Crystal record: Cs5ClBr4 (I4/m)

The starting structure is that of K5ClBr4 (I4/m), with K replaced by Cs.

Structure relaxed by PBEsol in the program GPAW. Relaxed separately: the machine-learned potential PET-OMAD-S.

Computing times, on virtual CPUs of a shared server
Method | k-points | One run
PBEsol (GPAW) | 4×4×4 | 2.7 min on 2 CPUs
PET-OMAD-S | n/a | under 1 s on 1 CPU
One run is the wall time to compute the 10-atom cell from scratch, at fixed geometry with those k-points, plus any analysis of its bands, orbitals and charges, which differs between methods.

The formation energy's elemental references include the Br2 molecule.

The crystal is tetragonal (I4/m). Its primitive cell in JSON:
{"lattice_angstrom": [[-5.6417, 5.6417, 3.5734], [5.6417, -5.6417, 3.5734], [5.6417, 5.6417, -3.5734]], "species": ["Cl", "Br", "Br", "Br", "Br", "Cs", "Cs", "Cs", "Cs", "Cs"], "fractional": [[0.5, 0.5, 0.0], [0.0974, 0.3001, 0.3975], [0.6999, 0.0974, 0.7973], [0.3001, 0.9026, 0.2027], [0.9026, 0.6999, 0.6025], [0.403, 0.2073, 0.6102], [0.597, 0.7927, 0.3898], [0.2073, 0.597, 0.8043], [0.0, 0.0, 0.0], [0.7927, 0.403, 0.1957]]}

At 0 K, PBEsol finds no imaginary vibration at the zone centre.

Property | PBEsol | PET-OMAD-S
Band gap (eV) | 4.38 | n/a
Formation energy (eV/atom) | −1.935 | −1.913
Volume per atom (Å³) | 45.50 | 45.32
Bulk modulus (GPa) | 13 | 13
Harmonic-mean electron mass (m_e) | 0.374 | n/a
Shear modulus (GPa) | 6 | 6
Highest TO phonon at Γ (cm⁻¹) | 101 | 100

In PBEsol the gap is direct; the valence edge is mainly Br p; the conduction edge is mainly Cs s and Br s.